Mg5Cu2O7 (I4/mmm)

This crystal was derived from Mg5Zn2O7 (I4/mmm; itself made from MgO by substitution) by replacing Zn by Cu.

VASP relaxed the cell in PBE, with PBE PAW potentials (O, Mg, Cu), a 520 eV cutoff, Gaussian smearing of 0.1 eV. A copy was also relaxed with the machine-learned potential SevenNet-0.

Computing times, on virtual CPUs of a shared server
Method | k-points | One run
PBE (VASP) | 10×10×10 | 4.6 min on 8 CPUs
SevenNet-0 | n/a | under 1 s on 1 CPU
One run is the wall time to compute the 14-atom cell from scratch, at fixed geometry with those k-points, plus any analysis of its bands, orbitals and charges, which differs between methods.

A machine-learned potential finds that this structure, once disturbed, distorts and gains at least 7 meV per atom. The density of states is a broadened average over interpolated bands, and can be 20% or more from the value at the Fermi level itself. PBE often misses the gap of magnetic compounds like this one. The spins were started parallel, and another order may lie lower.

data_Mg5Cu2O7
_symmetry_space_group_name_H-M 'I4/mmm'
_symmetry_Int_Tables_number 139
_cell_length_a 3.012
_cell_length_b 3.012
_cell_length_c 29.639
_cell_angle_alpha 90
_cell_angle_beta 90
_cell_angle_gamma 90
loop_
_atom_site_label
_atom_site_fract_x
_atom_site_fract_y
_atom_site_fract_z
O1 0 0 0.5
O2 0 0 0.0711
O3 0 0 0.3571
O4 0 0 0.2148
Mg1 0 0 0.4275
Mg2 0 0 0
Mg3 0 0 0.2869
Cu1 0 0 0.1429

Property | PBE | SevenNet-0
Formation energy (eV/atom) | −2.067 | −2.062
Spin moment per atom (μB) | 0.12 | n/a
Volume per atom (Å³) | 9.61 | 9.64
Bulk modulus (GPa) | n/a | 155
Density of states within 0.4 eV of E_F (states/eV per atom) | 0.25 | n/a

It has no band gap in PBE, and the states at the Fermi level are mainly Cu d and O p.

At 0 K, SevenNet-0 finds it unstable, with imaginary vibration in a supercell of 56 atoms (down to 240i cm⁻¹).